Relaxed structures: FeNi7B4

In FeNi7B4, every Fe atom was replaced by Co or Pt. Each began in the structure of FeNi7B4, and the atoms and the lattice relaxed within its symmetry.

FeNi7B4 (Cmm2), spin-polarized, relaxed in r2SCAN (our DFT code):
{"group": "Cmm2", "cell": {"a": 4.197, "b": 7.058, "c": 6.985}, "sites": [["B", "4c", 0.25, 0.25, 0.0016], ["B", "4c", 0.25, 0.25, 0.4994], ["Fe", "2b", 0, 0.5, 0.9145], ["Ni", "2a", 0, 0, 0.0822], ["Ni", "2a", 0, 0, 0.4193], ["Ni", "2b", 0, 0.5, 0.5827], ["Ni", "4e", 0, 0.1683, 0.7494], ["Ni", "4e", 0, 0.3312, 0.2503]]}

FeNi7B4 (Cmm2), spin-polarized, relaxed in OFR2 (VASP):
{"group": "Cmm2", "cell": {"a": 4.196, "b": 7.016, "c": 6.974}, "sites": [["B", "4c", 0.25, 0.25, 0.4992], ["B", "4c", 0.25, 0.25, 0], ["Fe", "2b", 0, 0.5, 0.9172], ["Ni", "2a", 0, 0, 0.0821], ["Ni", "2a", 0, 0, 0.419], ["Ni", "2b", 0, 0.5, 0.5845], ["Ni", "4e", 0, 0.1678, 0.749], ["Ni", "4e", 0, 0.3314, 0.2504]]}

FeNi7B4 (Cmm2), spin-polarized, relaxed in HSEsol (our DFT code) (doubtful):
{"group": "Cmm2", "cell": {"a": 4.192, "b": 7.003, "c": 6.917}, "sites": [["B", "4c", 0.25, 0.25, 0.0065], ["B", "4c", 0.25, 0.25, 0.4979], ["Fe", "2b", 0, 0.5, 0.9098], ["Ni", "2a", 0, 0, 0.0809], ["Ni", "2a", 0, 0, 0.4195], ["Ni", "2b", 0, 0.5, 0.5806], ["Ni", "4e", 0, 0.1707, 0.7502], ["Ni", "4e", 0, 0.3307, 0.25]]}

CoNi7B4 (Cmm2), spin-polarized, relaxed in PBEsol (our DFT code):
{"group": "Cmm2", "cell": {"a": 4.201, "b": 6.945, "c": 6.963}, "sites": [["B", "4c", 0.25, 0.25, 0.4991], ["B", "4c", 0.25, 0.25, 0.9991], ["Co", "2b", 0, 0.5, 0.9209], ["Ni", "2a", 0, 0, 0.0801], ["Ni", "2a", 0, 0, 0.4185], ["Ni", "2b", 0, 0.5, 0.5849], ["Ni", "4e", 0, 0.1684, 0.7492], ["Ni", "4e", 0, 0.3312, 0.2504]]}

CoNi7B4 (Cmm2), spin-polarized, relaxed in HSE06 (our DFT code) (doubtful):
{"group": "Cmm2", "cell": {"a": 4.211, "b": 7.153, "c": 6.891}, "sites": [["B", "4c", 0.25, 0.25, 0.0008], ["B", "4c", 0.25, 0.25, 0.5007], ["Co", "2b", 0, 0.5, 0.9197], ["Ni", "2a", 0, 0, 0.08], ["Ni", "2a", 0, 0, 0.4208], ["Ni", "2b", 0, 0.5, 0.5786], ["Ni", "4e", 0, 0.168, 0.7497], ["Ni", "4e", 0, 0.3312, 0.2492]]}

PtNi7B4 (Cmm2), relaxed in PBEsol (our DFT code):
{"group": "Cmm2", "cell": {"a": 4.288, "b": 7.05, "c": 7.13}, "sites": [["B", "4c", 0.25, 0.25, 0.0109], ["B", "4c", 0.25, 0.25, 0.4974], ["Ni", "2a", 0, 0, 0.0928], ["Ni", "2a", 0, 0, 0.4213], ["Ni", "2b", 0, 0.5, 0.5676], ["Ni", "4e", 0, 0.1693, 0.7392], ["Ni", "4e", 0, 0.3289, 0.2561], ["Pt", "2b", 0, 0.5, 0.911]]}

PtNi7B4 (Cmm2), relaxed in OFR2 (VASP):
{"group": "Cmm2", "cell": {"a": 4.295, "b": 7.06, "c": 7.14}, "sites": [["B", "4c", 0.25, 0.25, 0.0116], ["B", "4c", 0.25, 0.25, 0.4975], ["Ni", "2a", 0, 0, 0.0931], ["Ni", "2a", 0, 0, 0.4213], ["Ni", "2b", 0, 0.5, 0.5672], ["Ni", "4e", 0, 0.1693, 0.7386], ["Ni", "4e", 0, 0.329, 0.2563], ["Pt", "2b", 0, 0.5, 0.9104]]}

PtNi7B4 (Cmm2), relaxed in HSEsol (our DFT code):
{"group": "Cmm2", "cell": {"a": 4.286, "b": 6.975, "c": 7.059}, "sites": [["B", "4c", 0.25, 0.25, 0.0129], ["B", "4c", 0.25, 0.25, 0.4974], ["Ni", "2a", 0, 0, 0.0914], ["Ni", "2a", 0, 0, 0.422], ["Ni", "2b", 0, 0.5, 0.567], ["Ni", "4e", 0, 0.1703, 0.7374], ["Ni", "4e", 0, 0.3283, 0.2563], ["Pt", "2b", 0, 0.5, 0.9118]]}

PtNi7B4 (Cmm2), relaxed in HSE06 (our DFT code):
{"group": "Cmm2", "cell": {"a": 4.327, "b": 7.021, "c": 7.112}, "sites": [["B", "4c", 0.25, 0.25, 0.0128], ["B", "4c", 0.25, 0.25, 0.4974], ["Ni", "2a", 0, 0, 0.0905], ["Ni", "2a", 0, 0, 0.4225], ["Ni", "2b", 0, 0.5, 0.567], ["Ni", "4e", 0, 0.1709, 0.737], ["Ni", "4e", 0, 0.3276, 0.2564], ["Pt", "2b", 0, 0.5, 0.9128]]}
